Ag3Cu4Al5 (Cmm2)

This crystal was built from Ir3Cu4Al5 (Cmm2; itself made from Al2Cu by substitution) by replacing Ir by Co, then replacing Co by Ag.

Structure relaxed by PBEsol in the program VASP. Relaxed separately: the machine-learned potential SevenNet-0.

Computing times, on virtual CPUs of a shared server
Method | k-points | One run
PBEsol (VASP) | 8×8×4 | 2.2 min on 6 CPUs
SevenNet-0 | n/a | under 1 s on 1 CPU
One run is the wall time to compute the 12-atom cell from scratch, at fixed geometry with those k-points, plus any analysis of its bands, orbitals and charges, which differs between methods.

A machine-learned potential finds that this structure, once disturbed, distorts and gains at least 34 meV per atom. The density of states is a broadened average over interpolated bands, and can be 20% or more from the value at the Fermi level itself.

Property | Method and value
Formation energy (eV/atom) | PBEsol gives −0.061, SevenNet-0 gives −0.114
Volume per atom (Å³) | PBEsol gives 14.84, SevenNet-0 gives 15.35
Density of states within 0.4 eV of E_F (states/eV per atom) | PBEsol gives 0.29

It has no band gap in PBEsol.

At 0 K, SevenNet-0 finds a vibration that is very soft or unstable.

The crystal is orthorhombic (Cmm2). Its primitive cell in POSCAR format:
Ag3Cu4Al5
1.0
2.4087 -4.1951 0
2.4087 4.1951 0
0 0 8.8131
Al Cu Ag
5 4 3
Direct
0.6629 0.3371 0.7591
0 0 0.5707
0.3371 0.6629 0.7591
0.5 0.5 0.0901
0.5 0.5 0.4068
0.5 0 0.9969
0 0.5 0.9969
0 0.5 0.5179
0.5 0 0.5179
0 0 0.8766
0.1637 0.8363 0.254
0.8363 0.1637 0.254